Relaxed structures: MgAl2Se4

In MgAl2Se4, every Mg atom was replaced by Ca or Cu. Each began in the structure of MgAl2Se4, and the atoms and the lattice relaxed within its symmetry.

CaAl2Se4 (I-42m), relaxed in PBEsol (VASP):
{"group": "I-42m", "cell": {"a": 5.418, "c": 13.356}, "sites": [["Al", "4d", 0, 0.5, 0.25], ["Ca", "2a", 0, 0, 0], ["Se", "8i", 0.228, 0.228, 0.6413]]}
